Relaxed structures: Cs2ReCl6

One point defect at a time was put into Cs2ReCl6: Cs vacancy; Re vacancy. The perfect cell has 36 atoms. Its lattice was held, and the atoms relaxed.

Cs2ReCl6 (Fm-3m), spin-polarized, relaxed in PBE (VASP):
{"group": "Fm-3m", "cell": {"a": 10.603}, "sites": [["Cl", "24e", 0, 0, 0.2245], ["Cs", "8c", 0.25, 0.25, 0.25], ["Re", "4a", 0, 0, 0]]}

A neutral Cs vacancy in Cs2ReCl6 (Fm-3m), 36-atom cell, spin-polarized, relaxed in r2SCAN (VASP):
{"group": "P-43m", "cell": {"a": 10.347}, "sites": [["Cl", "12i", 0.0205, 0.2489, 0.2489], ["Cl", "12i", 0.2485, 0.2485, 0.4769], ["Cs", "1a", 0, 0, 0], ["Cs", "3c", 0, 0.5, 0.5], ["Cs", "3d", 0, 0, 0.5], ["Re", "4e", 0.2504, 0.2504, 0.2504]]}

A neutral Cs vacancy in Cs2ReCl6 (Fm-3m), 36-atom cell, spin-polarized, relaxed in PBE (VASP):
{"group": "P-43m", "cell": {"a": 10.603}, "sites": [["Cl", "12i", 0.0241, 0.2478, 0.2478], ["Cl", "12i", 0.247, 0.247, 0.4708], ["Cs", "1a", 0, 0, 0], ["Cs", "3c", 0, 0.5, 0.5], ["Cs", "3d", 0, 0, 0.5], ["Re", "4e", 0.2489, 0.2489, 0.2489]]}

A neutral Re vacancy in Cs2ReCl6 (Fm-3m), 36-atom cell, spin-polarized, relaxed in r2SCAN (VASP):
{"group": "Pm-3m", "cell": {"a": 10.347}, "sites": [["Cl", "6e", 0, 0, 0.292], ["Cl", "6f", 0.2277, 0.5, 0.5], ["Cl", "12h", 0, 0.2758, 0.5], ["Cs", "8g", 0.2328, 0.2328, 0.2328], ["Re", "3c", 0, 0.5, 0.5]]}

A neutral Re vacancy in Cs2ReCl6 (Fm-3m), 36-atom cell, spin-polarized, relaxed in PBE (VASP) (doubtful):
{"group": "Pm-3m", "cell": {"a": 10.603}, "sites": [["Cl", "6e", 0, 0, 0.2925], ["Cl", "6f", 0.2216, 0.5, 0.5], ["Cl", "12h", 0, 0.2801, 0.5], ["Cs", "8g", 0.2251, 0.2251, 0.2251], ["Re", "3c", 0, 0.5, 0.5]]}
